Relaxed structures: SrHfB2C2

Films of SrHfB2C2 with (11-20) faces were cut to different thicknesses. Each has the bulk's composition, and bare surfaces. The in-plane lattice was held at the bulk's, and all atoms relaxed.

SrHfB2C2 (P-3m1), relaxed in PBEsol (Quantum ESPRESSO):
{"group": "P-3m1", "cell": {"a": 2.952, "c": 8.088}, "sites": [["B", "2d", "1/3", "2/3", 0.7737], ["C", "2d", "1/3", "2/3", 0.2282], ["Hf", "1a", 0, 0, 0], ["Sr", "1b", 0, 0, 0.5]]}

The (11-20) surface of SrHfB2C2 (P-3m1), 4.4 Å film, relaxed in r2SCAN (VASP):
18
Lattice="8.2012 0 0 0 5.1354 0 0 0 15.9537" pbc="T T F"
Sr 4.101 2.568 5.739
Hf 0 2.568 6.426
B 1.775 0.691 6.566
C 6.466 0.867 6.616
C 1.735 4.269 6.616
B 6.426 4.444 6.566
Hf 0 0 7.977
Sr 4.101 0 7.977
C 1.77 1.666 7.977
B 6.364 1.782 7.977
B 1.837 3.353 7.977
C 6.431 3.47 7.977
C 6.466 0.867 9.338
C 1.735 4.269 9.338
B 1.775 0.691 9.388
B 6.426 4.444 9.388
Hf 0 2.568 9.528
Sr 4.101 2.568 10.215

The (11-20) surface of SrHfB2C2 (P-3m1), 4.4 Å film, relaxed in PBEsol (Quantum ESPRESSO):
18
Lattice="8.0881 0 0 0 5.1137 0 0 0 15.9537" pbc="T T F"
Sr 4.044 2.557 5.796
Hf 0 2.557 6.444
B 1.772 0.692 6.587
C 6.354 0.861 6.626
C 1.735 4.252 6.626
B 6.316 4.422 6.587
Hf 0 0 7.977
Sr 4.044 0 7.977
C 1.772 1.66 7.977
B 6.251 1.778 7.977
B 1.837 3.336 7.977
C 6.316 3.454 7.977
C 6.354 0.861 9.328
C 1.735 4.252 9.328
B 1.772 0.692 9.366
B 6.316 4.422 9.366
Hf 0 2.557 9.51
Sr 4.044 2.557 10.158

The (11-20) surface of SrHfB2C2 (P-3m1), 5.9 Å film, relaxed in r2SCAN (VASP):
24
Lattice="8.2012 0 0 0 5.1354 0 0 0 17.4306" pbc="T T F"
Sr 4.101 2.568 5.598
Hf 0 2.568 6.387
B 1.771 0.736 6.541
B 6.43 4.4 6.541
C 6.478 0.86 6.625
C 1.724 4.275 6.625
Sr 4.101 0 7.789
Hf 0 0 7.927
C 1.79 1.668 7.957
B 6.393 1.758 7.968
B 1.808 3.378 7.968
C 6.411 3.467 7.957
B 1.808 0.81 9.463
C 6.411 0.9 9.473
Hf 0 2.568 9.504
C 1.79 4.236 9.473
B 6.393 4.325 9.463
Sr 4.101 2.568 9.642
C 1.724 1.707 10.805
C 6.478 3.428 10.805
B 6.43 1.832 10.89
B 1.771 3.303 10.89
Hf 0 0 11.044
Sr 4.101 0 11.832

The (11-20) surface of SrHfB2C2 (P-3m1), 5.9 Å film, relaxed in PBEsol (Quantum ESPRESSO):
24
Lattice="8.0881 0 0 0 5.1137 0 0 0 17.4306" pbc="T T F"
Sr 4.044 2.557 5.671
Hf 0 2.557 6.397
B 1.764 0.735 6.56
C 6.374 0.853 6.634
C 1.714 4.261 6.634
B 6.324 4.379 6.56
Sr 4.044 0 7.818
Hf 0 0 7.936
C 1.772 1.663 7.96
B 6.292 1.752 7.972
B 1.796 3.362 7.972
C 6.316 3.451 7.96
B 1.796 0.805 9.459
C 6.316 0.894 9.471
Hf 0 2.557 9.495
C 1.772 4.22 9.471
B 6.292 4.309 9.459
Sr 4.044 2.557 9.613
C 1.714 1.704 10.797
C 6.374 3.41 10.797
B 6.324 1.822 10.871
B 1.764 3.292 10.871
Hf 0 0 11.034
Sr 4.044 0 11.759

The (11-20) surface of SrHfB2C2 (P-3m1), 7.4 Å film, relaxed in r2SCAN (VASP):
30
Lattice="8.2012 0 0 0 5.1354 0 0 0 18.9075" pbc="T T F"
Sr 4.101 2.568 5.532
Hf 0 2.568 6.419
B 1.771 0.736 6.54
B 6.43 4.399 6.54
C 6.471 0.866 6.621
C 1.73 4.269 6.621
Sr 4.101 0 7.742
Hf 0 0 7.9
C 1.807 1.678 7.991
B 6.37 1.741 7.974
B 1.831 3.395 7.974
C 6.395 3.457 7.991
B 1.832 0.833 9.454
C 6.35 0.909 9.454
Hf 0 2.568 9.454
Sr 4.101 2.568 9.454
C 1.851 4.226 9.454
B 6.37 4.303 9.454
C 1.807 1.678 10.916
B 6.37 1.741 10.933
B 1.831 3.395 10.933
C 6.395 3.457 10.916
Hf 0 0 11.008
Sr 4.101 0 11.165
C 6.471 0.866 12.286
C 1.73 4.269 12.286
B 1.771 0.736 12.368
B 6.43 4.399 12.368
Hf 0 2.568 12.488
Sr 4.101 2.568 13.375

The (11-20) surface of SrHfB2C2 (P-3m1), 7.4 Å film, relaxed in PBEsol (Quantum ESPRESSO):
30
Lattice="8.0881 0 0 0 5.1137 0 0 0 18.9075" pbc="T T F"
Sr 4.044 2.557 5.635
Hf 0 2.557 6.437
B 1.769 0.735 6.57
C 6.367 0.857 6.632
C 1.722 4.257 6.632
B 6.319 4.379 6.57
Sr 4.044 0 7.794
Hf 0 0 7.913
C 1.787 1.674 7.991
B 6.266 1.737 7.979
B 1.822 3.376 7.979
C 6.301 3.44 7.991
B 1.816 0.827 9.454
C 6.258 0.904 9.454
Hf 0 2.557 9.454
Sr 4.044 2.557 9.454
C 1.83 4.21 9.454
B 6.272 4.287 9.454
C 1.787 1.674 10.916
B 6.266 1.737 10.929
B 1.822 3.376 10.929
C 6.301 3.44 10.916
Hf 0 0 10.994
Sr 4.044 0 11.114
B 1.769 0.735 12.338
C 6.367 0.857 12.275
C 1.722 4.257 12.275
B 6.319 4.379 12.338
Hf 0 2.557 12.471
Sr 4.044 2.557 13.273

The (11-20) surface of SrHfB2C2 (P-3m1), 8.9 Å film, relaxed in r2SCAN (VASP):
36
Lattice="8.2012 0 0 0 5.1354 0 0 0 20.3844" pbc="T T F"
Sr 4.101 2.568 5.526
Hf 0 2.568 6.416
B 1.754 0.738 6.536
B 6.447 4.397 6.536
C 6.483 0.863 6.625
C 1.719 4.272 6.625
Sr 4.101 0 7.69
Hf 0 0 7.93
C 1.818 1.678 7.995
B 6.37 1.735 7.977
B 1.831 3.4 7.977
C 6.383 3.458 7.995
Hf 0 2.568 9.435
Sr 4.101 2.568 9.372
B 1.852 0.843 9.453
C 6.342 0.895 9.476
C 1.86 4.241 9.476
B 6.35 4.292 9.453
Hf 0 0 10.949
C 1.86 1.673 10.908
B 6.35 1.724 10.931
B 1.852 3.411 10.931
C 6.342 3.462 10.908
Sr 4.101 0 11.013
B 1.831 0.832 12.408
C 6.383 0.89 12.389
C 1.818 4.245 12.389
B 6.37 4.303 12.408
Hf 0 2.568 12.454
Sr 4.101 2.568 12.695
C 1.719 1.704 13.759
B 6.447 1.83 13.849
B 1.754 3.306 13.849
C 6.483 3.431 13.759
Hf 0 0 13.968
Sr 4.101 0 14.858

The (11-20) surface of SrHfB2C2 (P-3m1), 8.9 Å film, relaxed in PBEsol (Quantum ESPRESSO):
36
Lattice="8.0881 0 0 0 5.1137 0 0 0 20.3844" pbc="T T F"
Sr 4.044 2.557 5.638
Hf 0 2.557 6.436
B 1.753 0.737 6.57
C 6.378 0.852 6.639
C 1.711 4.262 6.639
B 6.335 4.377 6.57
Sr 4.044 0 7.751
Hf 0 0 7.951
C 1.797 1.676 7.997
B 6.267 1.732 7.983
B 1.821 3.382 7.983
C 6.291 3.438 7.997
Hf 0 2.557 9.438
Sr 4.044 2.557 9.389
B 1.836 0.838 9.456
C 6.253 0.887 9.477
C 1.835 4.227 9.477
B 6.252 4.276 9.456
Hf 0 0 10.946
C 1.835 1.67 10.908
B 6.252 1.719 10.928
B 1.836 3.395 10.928
C 6.253 3.444 10.908
Sr 4.044 0 10.995
B 1.821 0.825 12.401
C 6.291 0.881 12.387
Hf 0 2.557 12.434
C 1.797 4.232 12.387
B 6.267 4.289 12.401
Sr 4.044 2.557 12.634
C 1.711 1.705 13.745
C 6.378 3.408 13.745
B 6.335 1.82 13.814
B 1.753 3.294 13.814
Hf 0 0 13.948
Sr 4.044 0 14.746
